Computed properties of Ni5Au2 (C2/m)

The starting structure is that of Ni (Fm-3m), with 2/7 of the Ni replaced by Au in one ordered arrangement.

PBE: plane-wave DFT (VASP), gave the structure
MACE-MPA-0: machine-learned potential, relaxed for itself

Computing times, on virtual CPUs of a shared server
Method | k-points | One run
PBE (VASP) | 12×12×7 | 3.5 min on 8 CPUs
MACE-MPA-0 | n/a | under 1 s on 1 CPU
One run is the wall time to compute the 7-atom cell from scratch, at fixed geometry with those k-points, plus any analysis of its bands, orbitals and charges, which differs between methods.

The density of states is a broadened average over interpolated bands, and can be 20% or more from the value at the Fermi level itself. Bulk Ni5Au2 was computed with parallel spins. At its relaxed geometry under PBE, one antiparallel start ends about 30 meV per magnetic atom higher, and no other order was tried.

Property | PBE | MACE-MPA-0
Formation energy (eV/atom) | 0.088 | 0.110
Spin moment per atom (μB) | 0.38 | n/a
Volume per atom (Å³) | 12.93 | 12.91
Bulk modulus (GPa) | n/a | 164
Density of states at E_F (states/eV per atom) | 1.71 | n/a

It has no band gap in PBE, and the states at the Fermi level are mainly Ni d.

At 0 K, MACE-MPA-0 finds no imaginary vibration in a supercell of 56 atoms. In PBE it is unstable against its elements.

The crystal is monoclinic (C2/m). Its primitive cell in extended XYZ format, in Å:
7
Lattice="-1.8304 -4.1888 0.0001 1.8304 -4.1888 0.0001 0 0.8688 5.9017" pbc="T T T"
Ni 0 -5.854 5.062
Ni 0 -1.655 0.84
Ni 0 -5.064 2.515
Ni 0 -4.189 0
Ni 0 -2.445 3.387
Au 0 0.011 4.261
Au 0 -7.52 1.64